Relaxed structures from a DFT study of In on Ga's site in GaAs (F-43m)

They can include metastable forms and reference structures, such as a clean host or a free molecule. Learned potentials proposed many of the starting structures, and made any amorphous part.

A periodic cell (As27Ga26In), relaxed in r2SCAN:
54
Lattice="-8.502 0 8.502 0 8.502 8.502 -8.502 8.502 0" pbc="T T T"
Ga -5.655 5.655 0.004
Ga -5.665 2.829 2.836
Ga -8.494 5.653 2.846
Ga -2.831 5.663 2.833
Ga -11.348 8.497 2.851
Ga -5.648 8.492 2.854
Ga -8.499 11.356 2.857
As -4.248 4.249 4.252
As -7.083 7.083 4.255
As -9.917 9.919 4.251
Ga -2.856 8.494 5.647
Ga -11.334 5.669 5.668
Ga -5.667 5.663 5.67
Ga -0.004 5.655 5.657
Ga -8.501 8.503 5.668
Ga -11.336 11.332 5.669
Ga -5.669 11.336 5.668
As -7.086 4.248 7.087
As -9.917 7.086 7.086
As -4.251 7.083 7.088
As -12.755 9.918 7.085
As -7.083 9.921 7.087
As -9.919 12.753 7.086
In -8.507 0.037 8.499
Ga -8.502 5.667 8.502
Ga -2.845 5.654 8.501
Ga -11.337 8.502 8.501
Ga -5.667 8.503 8.503
Ga -8.502 11.337 8.503
Ga -14.149 11.356 8.504
Ga -2.857 11.358 8.5
As -9.916 4.247 9.919
As -12.749 7.083 9.92
As -7.085 7.087 9.918
As -9.919 9.92 9.919
As -4.245 9.917 9.921
As -12.75 12.759 9.922
As -7.08 12.75 9.921
As -15.499 9.998 10.008
As -9.979 15.519 9.986
Ga -5.671 5.67 11.334
Ga -8.503 8.502 11.336
Ga -11.336 11.336 11.334
As -9.921 12.759 12.749
As -9.918 7.084 12.753
As -12.753 9.924 12.753
As -7.084 9.917 12.755
As -15.584 12.759 12.758
As -12.752 15.584 12.753
Ga -8.503 11.357 14.146
Ga -14.156 16.999 14.155
As -10.009 10.005 15.496
As -15.524 15.521 15.526
As -12.756 12.759 15.584

A periodic cell (As64Ga63In), relaxed in r2SCAN:
128
Lattice="-11.336 0 11.336 0 11.336 11.336 -11.336 11.336 0" pbc="T T T"
Ga -2.858 2.857 0
Ga -8.48 8.482 -0.001
Ga -5.669 2.836 2.834
Ga -8.502 5.669 2.835
Ga -2.835 5.668 2.834
Ga -5.669 8.503 2.836
Ga -2.855 0 2.856
Ga 0.001 2.858 2.857
Ga -11.336 8.481 2.855
Ga -8.48 11.336 2.857
As -4.25 4.25 4.251
As -7.083 7.083 4.253
As -9.92 9.919 4.252
As -12.753 12.754 4.252
Ga -5.667 -0.001 5.668
Ga -8.503 2.836 5.668
Ga -2.833 2.836 5.67
Ga -11.338 5.669 5.67
Ga -5.667 5.666 5.669
Ga -14.167 8.504 5.673
Ga -8.501 8.502 5.668
Ga -2.835 8.503 5.669
Ga -11.336 11.337 5.669
Ga -8.502 14.169 5.675
As -7.085 4.25 7.085
As -9.917 7.084 7.083
As -4.251 7.084 7.084
As -12.749 9.922 7.089
As -7.083 9.919 7.083
As -15.588 12.755 7.084
As -9.921 12.751 7.088
As -12.751 15.59 7.084
Ga -8.481 -0.001 8.481
Ga -5.667 2.835 8.504
Ga -11.336 2.857 8.478
Ga -14.169 5.677 8.503
Ga -8.501 5.668 8.502
Ga -2.834 5.668 8.503
Ga -16.999 8.505 8.505
Ga -11.333 8.501 8.502
Ga -5.667 8.503 8.501
Ga 0.001 8.482 8.481
Ga -14.17 11.339 8.502
Ga -8.501 11.334 8.502
Ga -2.857 11.337 8.48
Ga -11.337 14.171 8.502
Ga -5.674 14.169 8.503
Ga -8.504 17 8.505
As -9.919 4.253 9.918
As -12.749 7.088 9.922
As -7.082 7.084 9.917
As -15.583 9.921 9.922
As -9.918 9.919 9.919
As -4.252 9.919 9.92
As -18.42 12.754 9.918
As -12.752 12.753 9.92
As -7.088 12.75 9.922
As -15.588 15.59 9.92
As -9.921 15.585 9.923
As -12.752 18.421 9.919
In -11.336 0.007 11.336
Ga -8.479 2.858 11.337
Ga -17.002 5.668 11.334
Ga -11.336 5.668 11.337
Ga -5.669 5.669 11.339
Ga -14.171 8.501 11.339
Ga -8.5 8.501 11.334
Ga -2.854 8.481 11.337
Ga -17.004 11.337 11.335
Ga -11.336 11.335 11.336
Ga -5.667 11.337 11.337
Ga -14.17 14.171 11.335
Ga -8.501 14.171 11.338
Ga -11.336 17.005 11.336
As -12.753 4.252 12.753
As -15.589 7.085 12.755
As -9.921 7.089 12.751
As -18.419 9.92 12.752
As -12.753 9.919 12.754
As -7.088 9.922 12.75
As -15.584 12.75 12.751
As -21.176 12.832 12.832
As -9.919 12.753 12.753
As -4.252 12.754 12.755
As -18.411 15.597 12.76
As -12.749 15.584 12.75
As -7.084 15.591 12.752
As -15.597 18.411 12.757
As -9.918 18.421 12.752
As -12.827 21.18 12.828
Ga -8.503 5.676 14.17
Ga -11.338 8.501 14.172
Ga -5.673 8.505 14.168
Ga -14.171 11.334 14.172
Ga -8.5 11.339 14.171
Ga -16.997 14.169 14.17
Ga -11.334 14.171 14.171
Ga -14.167 17.001 14.168
As -12.756 7.084 15.589
As -15.589 9.919 15.589
As -9.921 9.922 15.583
As -12.75 12.75 15.585
As -18.411 12.758 15.597
As -7.083 12.755 15.589
As -21.248 15.597 15.597
As -15.585 15.59 15.586
As -9.92 15.59 15.588
As -18.42 18.424 15.588
As -12.756 18.411 15.598
As -15.596 21.251 15.597
Ga -11.333 5.669 17.003
Ga -8.505 8.505 17
Ga -17.004 11.34 17.004
Ga -11.335 11.336 17.005
Ga -14.169 14.169 16.998
Ga -17.004 17.005 17.004
As -12.753 9.92 18.421
As -15.596 12.759 18.411
As -9.918 12.753 18.42
As -18.422 15.589 18.423
As -12.759 15.598 18.411
As -21.251 18.411 18.411
As -15.588 18.424 18.421
As -18.41 21.251 18.411
As -12.832 12.833 21.176
As -15.596 15.597 21.248
As -21.18 21.18 21.181
As -18.41 18.411 21.252

A periodic cell (As27Ga26In), relaxed in HSE06:
54
Lattice="-8.502 0 8.502 0 8.502 8.502 -8.502 8.502 0" pbc="T T T"
Ga -5.659 5.657 0.002
Ga -8.499 5.657 2.844
Ga -2.832 5.665 2.833
Ga -5.652 8.497 2.85
Ga -8.499 11.353 2.853
As -4.25 4.248 4.253
As -7.083 7.084 4.252
As -9.917 9.917 4.251
Ga -11.335 5.67 5.668
Ga -5.668 5.665 5.671
Ga -0.001 5.657 5.659
Ga -8.501 8.502 5.668
Ga -2.851 8.498 5.651
Ga -11.334 11.332 5.67
Ga -5.669 11.336 5.669
As -7.085 4.247 7.087
As -9.918 7.086 7.086
As -4.249 7.084 7.087
As -12.755 9.918 7.086
As -7.084 9.919 7.087
As -9.919 12.754 7.087
In -8.505 0.029 8.499
Ga -8.502 5.668 8.501
Ga -11.337 8.502 8.502
Ga -5.667 8.502 8.503
Ga -8.501 11.337 8.502
Ga -14.152 11.352 8.506
Ga -11.345 14.16 8.503
As -9.916 4.248 9.918
As -12.752 7.083 9.92
As -7.085 7.086 9.919
As -9.918 9.92 9.919
As -4.246 9.917 9.919
As -12.75 12.757 9.92
As -7.083 12.753 9.921
As -15.513 9.988 9.995
As -9.973 15.529 9.978
Ga -5.669 5.67 11.335
Ga -8.502 8.503 11.336
Ga -11.335 11.336 11.335
Ga -5.667 11.332 11.336
Ga -11.347 16.999 11.35
As -9.919 12.757 12.75
As -9.917 7.084 12.753
As -12.753 9.921 12.753
As -7.085 9.918 12.756
As -15.586 12.758 12.756
As -12.753 15.588 12.754
Ga -8.505 11.353 14.151
Ga -14.157 17 14.157
As -9.995 9.992 15.51
As -15.529 15.528 15.531
As -12.755 12.758 15.587
Ga -11.355 11.355 17.001

A periodic cell (As27Ga26In), relaxed in DD-RSH-CAM:
54
Lattice="-8.502 0 8.502 0 8.502 8.502 -8.502 8.502 0" pbc="T T T"
Ga -5.659 5.658 0.003
Ga -8.497 5.657 2.844
Ga -2.832 5.664 2.833
Ga -5.652 8.495 2.85
Ga -8.5 11.352 2.853
As -4.25 4.249 4.253
As -7.083 7.084 4.253
As -9.917 9.917 4.251
Ga -11.334 5.67 5.668
Ga -5.668 5.665 5.671
Ga -0.002 5.657 5.66
Ga -8.501 8.502 5.669
Ga -2.851 8.495 5.65
Ga -11.335 11.332 5.669
Ga -5.669 11.336 5.669
As -7.085 4.247 7.087
As -9.918 7.086 7.086
As -4.25 7.084 7.087
As -12.755 9.918 7.086
As -7.084 9.919 7.087
As -9.919 12.753 7.087
In -8.505 0.032 8.499
Ga -8.502 5.668 8.501
Ga -11.336 8.502 8.502
Ga -5.667 8.502 8.503
Ga -8.501 11.337 8.502
Ga -14.152 11.352 8.505
Ga -11.344 14.16 8.502
As -9.916 4.248 9.918
As -12.751 7.083 9.919
As -7.085 7.086 9.919
As -9.918 9.92 9.918
As -4.246 9.917 9.919
As -12.75 12.757 9.92
As -7.082 12.752 9.921
As -15.512 9.988 9.996
As -9.97 15.529 9.976
Ga -5.669 5.67 11.335
Ga -8.502 8.503 11.336
Ga -11.335 11.335 11.335
Ga -5.667 11.331 11.336
Ga -11.346 16.999 11.349
As -9.919 12.758 12.75
As -9.917 7.084 12.753
As -12.754 9.922 12.753
As -7.084 9.918 12.755
As -15.586 12.758 12.756
As -12.753 15.588 12.754
Ga -8.503 11.353 14.15
Ga -14.158 17 14.158
As -9.997 9.993 15.508
As -15.531 15.529 15.533
As -12.756 12.759 15.587
Ga -11.355 11.355 17.002
